Relaxed structures: V2MoAl

In V2MoAl, one Mo atom in 8 was replaced by Cr, Ta or Re. All runs used one cell of 32 atoms, in which the atoms and the lattice relaxed.

V2MoAl (P42/mmc), relaxed in r2SCAN:
{"group": "P4_2/mmc", "cell": {"a": 4.792, "c": 4.944}, "sites": [["Al", "2c", 0, 0.5, 0], ["Mo", "2f", 0.5, 0.5, 0.25], ["V", "4j", 0, 0.2554, 0.5]]}

V2MoAl (P42/mmc), relaxed in r2SCAN+rVV10:
{"group": "P4_2/mmc", "cell": {"a": 4.783, "c": 4.93}, "sites": [["Al", "2c", 0, 0.5, 0], ["Mo", "2f", 0.5, 0.5, 0.25], ["V", "4j", 0, 0.2547, 0.5]]}

V2MoAl (P42/mmc), relaxed in HSE06:
{"group": "P4_2/mmc", "cell": {"a": 4.742, "c": 4.991}, "sites": [["Al", "2c", 0, 0.5, 0], ["Mo", "2f", 0.5, 0.5, 0.25], ["V", "4j", 0, 0.2645, 0.5]]}

V2MoAl (P42/mmc), relaxed in HSE12s:
{"group": "P4_2/mmc", "cell": {"a": 4.737, "c": 4.981}, "sites": [["Al", "2c", 0, 0.5, 0], ["Mo", "2f", 0.5, 0.5, 0.25], ["V", "4j", 0, 0.2657, 0.5]]}

Cr substituting for Mo in V2MoAl (P42/mmc), 1 in 8, relaxed in r2SCAN:
{"group": "I-4m2", "cell": {"a": 9.564, "c": 9.824}, "sites": [["Al", "8i", 0, 0.2475, 0.8773], ["Al", "8i", 0, 0.2492, 0.3747], ["Cr", "2a", 0, 0, 0], ["Mo", "2b", 0, 0, 0.5], ["Mo", "2c", 0, 0.5, 0.25], ["Mo", "2d", 0, 0.5, 0.75], ["Mo", "4e", 0, 0, 0.2444], ["Mo", "4f", 0, 0.5, 0.0001], ["V", "16j", 0.1223, 0.2501, 0.6258], ["V", "16j", 0.1231, 0.2487, 0.1247]]}

Cr substituting for Mo in V2MoAl (P42/mmc), 1 in 8, relaxed in PBEsol:
{"group": "I-4m2", "cell": {"a": 9.506, "c": 9.776}, "sites": [["Al", "8i", 0, 0.2474, 0.8774], ["Al", "8i", 0, 0.2493, 0.375], ["Cr", "2a", 0, 0, 0], ["Mo", "2b", 0, 0, 0.5], ["Mo", "2c", 0, 0.5, 0.25], ["Mo", "2d", 0, 0.5, 0.75], ["Mo", "4e", 0, 0, 0.2449], ["Mo", "4f", 0, 0.5, 0.5002], ["V", "16j", 0.1225, 0.2501, 0.6261], ["V", "16j", 0.1227, 0.2488, 0.1249]]}

Cr substituting for Mo in V2MoAl (P42/mmc), 1 in 8, relaxed in r2SCAN+rVV10:
{"group": "I-4m2", "cell": {"a": 9.545, "c": 9.798}, "sites": [["Al", "8i", 0, 0.2475, 0.8773], ["Al", "8i", 0, 0.2492, 0.3747], ["Cr", "2a", 0, 0, 0], ["Mo", "2b", 0, 0, 0.5], ["Mo", "2c", 0, 0.5, 0.25], ["Mo", "2d", 0, 0.5, 0.75], ["Mo", "4e", 0, 0, 0.2445], ["Mo", "4f", 0, 0.5, 0], ["V", "16j", 0.1226, 0.2501, 0.6258], ["V", "16j", 0.1233, 0.2487, 0.1247]]}

Cr substituting for Mo in V2MoAl (P42/mmc), 1 in 8, relaxed in HSE06:
{"group": "I-4m2", "cell": {"a": 9.459, "c": 9.919}, "sites": [["Al", "8i", 0, 0.2483, 0.8793], ["Al", "8i", 0, 0.2485, 0.3728], ["Cr", "2a", 0, 0, 0], ["Mo", "2b", 0, 0, 0.5], ["Mo", "2c", 0, 0.5, 0.25], ["Mo", "2d", 0, 0.5, 0.75], ["Mo", "4e", 0, 0, 0.2404], ["Mo", "4f", 0, 0.5, 0.003], ["V", "16j", 0.1151, 0.2498, 0.6258], ["V", "16j", 0.1209, 0.2489, 0.1248]]}

Ta substituting for Mo in V2MoAl (P42/mmc), 1 in 8, relaxed in r2SCAN:
{"group": "I-4m2", "cell": {"a": 9.591, "c": 9.954}, "sites": [["Al", "8i", 0, 0.2502, 0.3752], ["Al", "8i", 0, 0.2516, 0.8739], ["Mo", "2b", 0, 0, 0.5], ["Mo", "2c", 0, 0.5, 0.25], ["Mo", "2d", 0, 0.5, 0.75], ["Mo", "4e", 0, 0, 0.2531], ["Mo", "4f", 0, 0.5, 0.0006], ["Ta", "2a", 0, 0, 0], ["V", "16j", 0.1206, 0.2504, 0.6243], ["V", "16j", 0.1218, 0.2507, 0.1263]]}

Ta substituting for Mo in V2MoAl (P42/mmc), 1 in 8, relaxed in PBEsol:
{"group": "I-4m2", "cell": {"a": 9.538, "c": 9.891}, "sites": [["Al", "8i", 0, 0.2502, 0.3751], ["Al", "8i", 0, 0.2517, 0.8738], ["Mo", "2b", 0, 0, 0.5], ["Mo", "2c", 0, 0.5, 0.25], ["Mo", "2d", 0, 0.5, 0.75], ["Mo", "4e", 0, 0, 0.253], ["Mo", "4f", 0, 0.5, 0.0006], ["Ta", "2a", 0, 0, 0], ["V", "16j", 0.1209, 0.2504, 0.6243], ["V", "16j", 0.1222, 0.2506, 0.1262]]}

Ta substituting for Mo in V2MoAl (P42/mmc), 1 in 8, relaxed in r2SCAN+rVV10:
{"group": "I-4m2", "cell": {"a": 9.573, "c": 9.925}, "sites": [["Al", "8i", 0, 0.2503, 0.3752], ["Al", "8i", 0, 0.2516, 0.8739], ["Mo", "2b", 0, 0, 0.5], ["Mo", "2c", 0, 0.5, 0.25], ["Mo", "2d", 0, 0.5, 0.75], ["Mo", "4e", 0, 0, 0.2531], ["Mo", "4f", 0, 0.5, 0.0006], ["Ta", "2a", 0, 0, 0], ["V", "16j", 0.1209, 0.2504, 0.6243], ["V", "16j", 0.1221, 0.2506, 0.1262]]}

Re substituting for Mo in V2MoAl (P42/mmc), 1 in 8, relaxed in r2SCAN:
{"group": "I-4m2", "cell": {"a": 9.568, "c": 9.879}, "sites": [["Al", "8i", 0, 0.2485, 0.8744], ["Al", "8i", 0, 0.2506, 0.3751], ["Mo", "2b", 0, 0, 0.5], ["Mo", "2c", 0, 0.5, 0.25], ["Mo", "2d", 0, 0.5, 0.75], ["Mo", "4e", 0, 0, 0.252], ["Mo", "4f", 0, 0.5, 0.5012], ["Re", "2a", 0, 0, 0], ["V", "16j", 0.1216, 0.2485, 0.1238], ["V", "16j", 0.1242, 0.2502, 0.6249]]}

Re substituting for Mo in V2MoAl (P42/mmc), 1 in 8, relaxed in PBEsol:
{"group": "I-4m2", "cell": {"a": 9.507, "c": 9.841}, "sites": [["Al", "8i", 0, 0.2487, 0.8746], ["Al", "8i", 0, 0.2506, 0.3752], ["Mo", "2b", 0, 0, 0.5], ["Mo", "2c", 0, 0.5, 0.25], ["Mo", "2d", 0, 0.5, 0.75], ["Mo", "4e", 0, 0, 0.2521], ["Mo", "4f", 0, 0.5, 0.5012], ["Re", "2a", 0, 0, 0], ["V", "16j", 0.1213, 0.2486, 0.124], ["V", "16j", 0.1237, 0.2501, 0.6253]]}

Re substituting for Mo in V2MoAl (P42/mmc), 1 in 8, relaxed in r2SCAN+rVV10:
{"group": "I-4m2", "cell": {"a": 9.549, "c": 9.853}, "sites": [["Al", "8i", 0, 0.2484, 0.8744], ["Al", "8i", 0, 0.2507, 0.3753], ["Mo", "2b", 0, 0, 0.5], ["Mo", "2c", 0, 0.5, 0.25], ["Mo", "2d", 0, 0.5, 0.75], ["Mo", "4e", 0, 0, 0.2522], ["Mo", "4f", 0, 0.5, 0.5014], ["Re", "2a", 0, 0, 0], ["V", "16j", 0.1216, 0.2485, 0.1239], ["V", "16j", 0.1246, 0.2502, 0.625]]}

Re substituting for Mo in V2MoAl (P42/mmc), 1 in 8, relaxed in HSE06:
{"group": "I-4m2", "cell": {"a": 9.47, "c": 9.966}, "sites": [["Al", "8i", 0, 0.249, 0.8744], ["Al", "8i", 0, 0.2505, 0.3753], ["Mo", "2b", 0, 0, 0.5], ["Mo", "2c", 0, 0.5, 0.25], ["Mo", "2d", 0, 0.5, 0.75], ["Mo", "4e", 0, 0, 0.2515], ["Mo", "4f", 0, 0.5, 0.5013], ["Re", "2a", 0, 0, 0], ["V", "16j", 0.1175, 0.2486, 0.1238], ["V", "16j", 0.1195, 0.25, 0.6253]]}

Re substituting for Mo in V2MoAl (P42/mmc), 1 in 8, relaxed in HSE12s:
{"group": "I-4m2", "cell": {"a": 9.456, "c": 9.95}, "sites": [["Al", "8i", 0, 0.2491, 0.8747], ["Al", "8i", 0, 0.2504, 0.3751], ["Mo", "2b", 0, 0, 0.5], ["Mo", "2c", 0, 0.5, 0.25], ["Mo", "2d", 0, 0.5, 0.75], ["Mo", "4e", 0, 0, 0.2513], ["Mo", "4f", 0, 0.5, 0.501], ["Re", "2a", 0, 0, 0], ["V", "16j", 0.1173, 0.2485, 0.124], ["V", "16j", 0.1185, 0.2501, 0.6254]]}
